Relaxed structures: Ga2Te5

In Ga2Te5, one Te atom in 20 (3-fold site) was replaced by Ca or Sc. All runs used one cell of 28 atoms, in which the atoms and the lattice relaxed.

Ca substituting for Te (3-fold site) in Ga2Te5 (I4/m), 1 in 20, relaxed in HSE06:
{"group": "C2/m", "cell": {"a": 16.522, "b": 13.75, "c": 11.687, "beta": 134.97}, "sites": [["Ca", "2d", 0, 0.5, 0.5], ["Ga", "8j", 0.2342, 0.1241, 0.9797], ["Ga", "8j", 0.2472, 0.3765, 0.4972], ["Te", "2b", 0, 0.5, 0], ["Te", "4h", 0, 0.2543, 0.5], ["Te", "4i", 0.0696, 0, 0.8201], ["Te", "4i", 0.0883, 0.5, 0.8484], ["Te", "4i", 0.241, 0, 0.3201], ["Te", "4i", 0.247, 0.5, 0.3234], ["Te", "8j", 0.078, 0.249, 0.3301], ["Te", "8j", 0.2478, 0.2532, 0.8258]]}

Ca substituting for Te (3-fold site) in Ga2Te5 (I4/m), 1 in 20, relaxed in PBEsol:
{"group": "C2/m", "cell": {"a": 16.049, "b": 13.519, "c": 11.323, "beta": 134.44}, "sites": [["Ca", "2c", 0, 0, 0.5], ["Ga", "8j", 0.2438, 0.375, 0.5119], ["Ga", "8j", 0.2472, 0.123, 0.9984], ["Te", "2b", 0, 0.5, 0], ["Te", "4h", 0, 0.2451, 0.5], ["Te", "4i", 0.0701, 0, 0.8364], ["Te", "4i", 0.0731, 0.5, 0.8154], ["Te", "4i", 0.2357, 0.5, 0.6757], ["Te", "4i", 0.2429, 0.5, 0.3278], ["Te", "8j", 0.0721, 0.2459, 0.3141], ["Te", "8j", 0.2453, 0.2526, 0.1747]]}

Ca substituting for Te (3-fold site) in Ga2Te5 (I4/m), 1 in 20, relaxed in r2SCAN:
{"group": "C2/m", "cell": {"a": 16.562, "b": 13.744, "c": 11.705, "beta": 134.95}, "sites": [["Ca", "2c", 0, 0, 0.5], ["Ga", "8j", 0.2453, 0.3758, 0.5107], ["Ga", "8j", 0.2498, 0.1235, 0.9976], ["Te", "2b", 0, 0.5, 0], ["Te", "4h", 0, 0.2457, 0.5], ["Te", "4i", 0.0768, 0.5, 0.8276], ["Te", "4i", 0.079, 0, 0.8379], ["Te", "4i", 0.2413, 0.5, 0.3294], ["Te", "4i", 0.2482, 0.5, 0.6783], ["Te", "8j", 0.0781, 0.2467, 0.3281], ["Te", "8j", 0.2497, 0.2505, 0.8276]]}

Sc substituting for Te (3-fold site) in Ga2Te5 (I4/m), 1 in 20, spin-polarized, relaxed in HSE06:
28
Lattice="-0.0857 -7.9668 6.9129 -8.056 -0.0839 6.9129 -0.0857 -7.9668 -6.9129" pbc="T T T"
Te -2.658 -9.311 -3.433
Te -1.455 -5.421 -3.446
Ga -4.107 -7.935 -1.748
Ga -0.062 -3.999 -1.749
Te -1.323 -10.733 0
Te -5.606 -9.23 0
Sc -6.142 -6.185 0
Te -3.112 -6.216 0
Te -1.645 -2.728 0
Ga -4.107 -7.935 1.748
Ga -0.062 -3.999 1.749
Te -4.193 -11.882 3.407
Te -6.855 -10.536 3.437
Te -2.658 -9.311 3.433
Te -5.668 -6.535 3.439
Te -1.455 -5.421 3.446
Te -4.107 -3.915 3.506
Ga -4.159 -7.933 5.118
Ga -7.785 -12.405 5.257
Te -5.471 -9.477 6.913
Te -7.995 -8.337 6.913
Te -0.454 -7.719 6.913
Te -2.926 -6.355 6.913
Te -6.625 -5.353 6.913
Ga -7.785 -12.405 8.569
Ga -4.159 -7.933 8.708
Te -6.855 -10.536 10.389
Te -5.668 -6.535 10.387

Sc substituting for Te (3-fold site) in Ga2Te5 (I4/m), 1 in 20, spin-polarized, relaxed in PBEsol:
28
Lattice="-0.092 -7.7574 6.7067 -7.8525 -0.0902 6.7067 -0.092 -7.7574 -6.7067" pbc="T T T"
Te -2.45 -9.092 -3.373
Te -1.421 -5.406 -3.368
Ga -3.961 -7.809 -1.694
Ga -0.105 -3.855 -1.714
Te -0.448 -15.217 0
Te -1.507 -10.396 0
Te -5.493 -9.14 0
Te -2.836 -6.085 0
Sc -5.819 -6.042 0
Te -1.768 -2.698 0
Ga -3.961 -7.809 1.694
Ga -0.105 -3.855 1.714
Te -5.655 -6.379 3.254
Te -4.1 -11.602 3.351
Te -6.716 -10.148 3.377
Te -2.45 -9.092 3.373
Te -1.421 -5.406 3.368
Te -4.008 -3.845 3.356
Ga -4.053 -7.719 4.973
Ga -7.639 -12.05 5.196
Te -5.383 -9.304 6.707
Te -7.874 -7.97 6.707
Te -2.875 -6.044 6.707
Te -6.396 -5.211 6.707
Ga -7.639 -12.05 8.217
Ga -4.053 -7.719 8.44
Te -6.716 -10.148 10.037
Te -5.655 -6.379 10.159

Sc substituting for Te (3-fold site) in Ga2Te5 (I4/m), 1 in 20, spin-polarized, relaxed in r2SCAN:
28
Lattice="-0.0967 -7.9997 6.9114 -8.0969 -0.0948 6.9114 -0.0967 -7.9997 -6.9114" pbc="T T T"
Te -2.682 -9.345 -3.419
Te -1.456 -5.451 -3.45
Ga -4.15 -7.971 -1.744
Ga -0.082 -4.01 -1.75
Te -1.344 -10.78 0
Te -5.636 -9.292 0
Te -3.139 -6.256 0
Sc -6.185 -6.206 0
Te -1.664 -2.749 0
Ga -4.15 -7.971 1.744
Ga -0.082 -4.01 1.75
Te -4.223 -11.941 3.399
Te -6.92 -10.589 3.431
Te -2.682 -9.345 3.419
Te -5.704 -6.582 3.44
Te -1.456 -5.451 3.449
Te -4.126 -3.942 3.513
Ga -4.18 -7.976 5.121
Ga -7.844 -12.454 5.261
Te -5.507 -9.518 6.911
Te -8.044 -8.352 6.911
Te -0.431 -7.756 6.911
Te -2.947 -6.392 6.911
Te -6.683 -5.382 6.911
Ga -7.844 -12.454 8.562
Ga -4.18 -7.976 8.702
Te -6.92 -10.589 10.392
Te -5.704 -6.582 10.383
